Relaxed structures: Ca5Mg4Al

Films of Ca5Mg4Al were cut with (110) or (101) faces. Each has the bulk's composition, and bare surfaces. Indices refer to the conventional cell of the ordered crystal (P4/mmm). On the cubic axes of the simpler crystal in which Mg and Al aren't told apart, (110) is of the type {110} and (101) is of the type {510}. The in-plane lattice was held at the bulk's, and all atoms relaxed.

The (110) surface of Ca5Mg4Al (P4/mmm), 8.2 Å film, relaxed in r2SCAN:
30
Lattice="19.7336 0 0 0 5.5169 0 0 0 18.449" pbc="T T F"
Ca 0 2.758 6.419
Ca 4.048 2.758 6.449
Ca 15.686 2.758 6.449
Al 9.867 0 6.534
Ca 8.114 2.758 6.488
Ca 11.62 2.758 6.488
Mg 2.013 0 6.618
Mg 6.108 0 6.634
Mg 13.625 0 6.634
Mg 17.721 0 6.618
Ca 0 0 9.224
Ca 4.061 0 9.224
Ca 8.129 0 9.224
Ca 11.605 0 9.224
Ca 15.673 0 9.224
Mg 2.019 2.758 9.224
Mg 6.078 2.758 9.224
Al 9.867 2.758 9.224
Mg 13.656 2.758 9.224
Mg 17.715 2.758 9.224
Mg 2.013 0 11.831
Mg 6.108 0 11.815
Mg 13.625 0 11.815
Mg 17.721 0 11.831
Al 9.867 0 11.915
Ca 0 2.758 12.03
Ca 4.048 2.758 12
Ca 8.114 2.758 11.961
Ca 11.62 2.758 11.961
Ca 15.686 2.758 12

The (110) surface of Ca5Mg4Al (P4/mmm), 8.2 Å film, relaxed in PBEsol:
30
Lattice="19.5258 0 0 0 5.4489 0 0 0 18.449" pbc="T T F"
Ca 0 2.724 6.462
Ca 4.014 2.724 6.479
Ca 8.028 2.724 6.511
Ca 11.498 2.724 6.511
Ca 15.512 2.724 6.479
Al 9.763 0 6.59
Mg 2 0 6.655
Mg 6.055 0 6.653
Mg 13.471 0 6.653
Mg 17.526 0 6.655
Ca 0 0 9.224
Ca 4.032 0 9.224
Ca 8.037 0 9.224
Ca 11.489 0 9.224
Ca 15.494 0 9.224
Mg 2.006 2.724 9.224
Mg 6.027 2.724 9.224
Al 9.763 2.724 9.224
Mg 13.499 2.724 9.224
Mg 17.52 2.724 9.224
Mg 2 0 11.794
Mg 6.055 0 11.796
Mg 13.471 0 11.796
Mg 17.526 0 11.794
Al 9.763 0 11.859
Ca 8.028 2.724 11.938
Ca 11.498 2.724 11.938
Ca 0 2.724 11.987
Ca 4.014 2.724 11.969
Ca 15.512 2.724 11.969

The (101) surface of Ca5Mg4Al (P4/mmm), 7.6 Å film, relaxed in r2SCAN:
20
Lattice="20.1155 0 0 0 3.9011 0 0 0 19.8891" pbc="T T F"
Ca 10.605 0 6.279
Mg 2.436 1.951 6.864
Ca 15.62 0 6.981
Mg 5.717 1.951 7.562
Ca 19.687 0 7.927
Al 8.748 1.951 8.009
Mg 12.96 1.951 8.019
Mg 17.207 1.951 9.35
Ca 3.362 0 9.404
Ca 10.711 0 9.916
Ca 7.142 0 9.973
Ca 14.492 0 10.485
Mg 0.646 1.951 10.539
Mg 4.893 1.951 11.87
Al 9.105 1.951 11.88
Ca 18.282 0 11.962
Mg 12.136 1.951 12.327
Ca 2.233 0 12.908
Mg 15.417 1.951 13.025
Ca 7.249 0 13.61

The (101) surface of Ca5Mg4Al (P4/mmm), 7.6 Å film, relaxed in PBEsol:
20
Lattice="19.9023 0 0 0 3.8529 0 0 0 19.8891" pbc="T T F"
Ca 10.512 0 6.344
Mg 2.388 1.926 6.891
Ca 15.456 0 7.031
Mg 5.654 1.926 7.581
Ca 19.452 0 7.932
Al 8.696 1.926 8.095
Mg 12.824 1.926 8.073
Ca 3.318 0 9.398
Mg 17.029 1.926 9.386
Ca 10.628 0 9.926
Ca 7.037 0 9.963
Ca 14.347 0 10.492
Mg 0.636 1.926 10.503
Mg 4.84 1.926 11.816
Al 8.969 1.926 11.794
Ca 18.114 0 11.957
Mg 12.011 1.926 12.308
Ca 2.208 0 12.858
Mg 15.277 1.926 12.998
Ca 7.153 0 13.545
